Relaxed structures: CaPb2SnTe3S

In CaPb2SnTe3S, every Ca atom was replaced by Mg, Sr or Cd. Each began in the structure of CaPb2SnTe3S, and the atoms and the lattice relaxed within its symmetry.

MgPb2SnTe3S (Pm), relaxed in r2SCAN (VASP):
{"group": "Pm", "cell": {"a": 7.714, "b": 4.343, "c": 7.859, "beta": 110.98}, "sites": [["Mg", "1a", 0.9633, 0, 0.0373], ["Pb", "1a", 0.4941, 0, 0.5067], ["Pb", "1b", 0.9987, 0.5, 0.4888], ["S", "1a", 0.7503, 0, 0.2126], ["Sn", "1b", 0.5364, 0.5, 0.0207], ["Te", "1a", 0.254, 0, 0.7428], ["Te", "1b", 0.2281, 0.5, 0.2175], ["Te", "1b", 0.7751, 0.5, 0.7737]]}

SrPb2SnTe3S (Pm), held on the lattice of CaPb2SnTe3S, relaxed in r2SCAN (VASP):
{"group": "Pm", "cell": {"a": 7.811, "b": 4.445, "c": 7.841, "beta": 108.64}, "sites": [["Pb", "1a", 0.5064, 0, 0.4878], ["Pb", "1b", 0.011, 0.5, 0.5108], ["S", "1a", 0.722, 0, 0.2194], ["Sn", "1b", 0.5351, 0.5, 0.0343], ["Sr", "1a", 0.9818, 0, 0.0113], ["Te", "1a", 0.2489, 0, 0.7437], ["Te", "1b", 0.2536, 0.5, 0.2461], ["Te", "1b", 0.7412, 0.5, 0.7466]]}
